Relaxed structures: Ru5Ir

In Ru5Ir, one Ir atom in 4 was replaced by Co, Cu or Pt. All runs used one cell of 24 atoms, in which the atoms and the lattice relaxed.

Ru5Ir (R32), relaxed in r2SCAN (VASP):
{"group": "R32", "cell": {"a": 4.701, "c": 12.852}, "sites": [["Ir", "3a", 0, 0, 0], ["Ru", "6c", 0, 0, 0.3335], ["Ru", "9e", 0, 0.6672, 0.5]]}

Co substituting for Ir in Ru5Ir (R32), 1 in 4, relaxed in r2SCAN (VASP):
{"group": "R32", "cell": {"a": 9.367, "c": 12.802}, "sites": [["Co", "3a", 0, 0, 0], ["Ir", "9d", 0, 0.4997, 0], ["Ru", "6c", 0, 0, 0.3334], ["Ru", "9e", 0, 0.1665, 0.5], ["Ru", "9e", 0, 0.6662, 0.5], ["Ru", "18f", 0.0001, 0.164, 0.8349], ["Ru", "18f", 0.0023, 0.5013, 0.6664]]}

Co substituting for Ir in Ru5Ir (R32), 1 in 4, relaxed in PBEsol (VASP):
{"group": "R32", "cell": {"a": 9.311, "c": 12.739}, "sites": [["Co", "3a", 0, 0, 0], ["Ir", "9d", 0, 0.4997, 0], ["Ru", "6c", 0, 0, 0.3334], ["Ru", "9e", 0, 0.1666, 0.5], ["Ru", "9e", 0, 0.6662, 0.5], ["Ru", "18f", 0.0002, 0.1642, 0.8348], ["Ru", "18f", 0.0023, 0.5012, 0.6664]]}

Cu substituting for Ir in Ru5Ir (R32), 1 in 4, relaxed in r2SCAN (VASP):
{"group": "R32", "cell": {"a": 9.38, "c": 12.837}, "sites": [["Cu", "3a", 0, 0, 0], ["Ir", "9d", 0, 0.5, 0], ["Ru", "6c", 0, 0, 0.3331], ["Ru", "9e", 0, 0.1663, 0.5], ["Ru", "9e", 0, 0.6659, 0.5], ["Ru", "18f", 0.0001, 0.1648, 0.8327], ["Ru", "18f", 0.0005, 0.5008, 0.6666]]}

Cu substituting for Ir in Ru5Ir (R32), 1 in 4, relaxed in PBEsol (VASP):
{"group": "R32", "cell": {"a": 9.323, "c": 12.774}, "sites": [["Cu", "3a", 0, 0, 0], ["Ir", "9d", 0, 0.5, 0], ["Ru", "6c", 0, 0, 0.3331], ["Ru", "9e", 0, 0.1663, 0.5], ["Ru", "9e", 0, 0.6659, 0.5], ["Ru", "18f", 0.0002, 0.1651, 0.8327], ["Ru", "18f", 0.0004, 0.5007, 0.6667]]}

Pt substituting for Ir in Ru5Ir (R32), 1 in 4, relaxed in r2SCAN (VASP):
{"group": "R32", "cell": {"a": 9.407, "c": 12.874}, "sites": [["Ir", "9d", 0, 0.5, 0], ["Pt", "3a", 0, 0, 0], ["Ru", "6c", 0, 0, 0.3336], ["Ru", "9e", 0, 0.1662, 0.5], ["Ru", "9e", 0, 0.6662, 0.5], ["Ru", "18f", 0.0001, 0.1673, 0.8323], ["Ru", "18f", 0.0016, 0.5008, 0.3334]]}

Pt substituting for Ir in Ru5Ir (R32), 1 in 4, relaxed in PBEsol (VASP):
{"group": "R32", "cell": {"a": 9.349, "c": 12.809}, "sites": [["Ir", "9d", 0, 0.5, 0], ["Pt", "3a", 0, 0, 0], ["Ru", "6c", 0, 0, 0.3336], ["Ru", "9e", 0, 0.1662, 0.5], ["Ru", "9e", 0, 0.6662, 0.5], ["Ru", "18f", 0.0001, 0.1673, 0.8323], ["Ru", "18f", 0.0015, 0.5007, 0.3334]]}
